Relaxed structures: WMo2Si6

Biaxial strain was applied to WMo2Si6 in the (001) plane. Positive strain is tensile. Indices refer to the conventional cell of the ordered crystal (C222). On the hexagonal axes of the simpler crystal in which Mo and W aren't told apart, (001) is of the type {0001}. The atoms and the rest of the lattice relaxed, so that the only stress is the imposed one.

WMo2Si6 (C222), -1.5% biaxial strain in the (001) plane, relaxed in PBE (GPAW):
{"group": "C222", "cell": {"a": 4.551, "b": 7.876, "c": 6.689}, "sites": [["Mo", "4k", 0.25, 0.25, 0.3337], ["Si", "4g", 0, 0.1648, 0], ["Si", "8l", 0.2453, 0.0821, 0.666], ["W", "2b", 0, 0.5, 0]]}

WMo2Si6 (C222), -3% biaxial strain in the (001) plane, relaxed in PBE (GPAW):
{"group": "C222", "cell": {"a": 4.482, "b": 7.756, "c": 6.757}, "sites": [["Mo", "4k", 0.25, 0.25, 0.3337], ["Si", "4g", 0, 0.1648, 0], ["Si", "8l", 0.2457, 0.0822, 0.666], ["W", "2b", 0, 0.5, 0]]}

WMo2Si6 (C222), -4.5% biaxial strain in the (001) plane, relaxed in PBE (GPAW):
{"group": "C222", "cell": {"a": 4.413, "b": 7.636, "c": 6.83}, "sites": [["Mo", "4k", 0.25, 0.25, 0.3337], ["Si", "4g", 0, 0.1649, 0], ["Si", "8l", 0.246, 0.0823, 0.666], ["W", "2b", 0, 0.5, 0]]}

WMo2Si6 (C222), -4.5% biaxial strain in the (001) plane, other dimensions held, relaxed in PBE (GPAW):
{"group": "C222", "cell": {"a": 4.413, "b": 7.636, "c": 6.624}, "sites": [["Mo", "4k", 0.25, 0.25, 0.3337], ["Si", "4g", 0, 0.1647, 0], ["Si", "8l", 0.2455, 0.0822, 0.6659], ["W", "2b", 0, 0.5, 0]]}
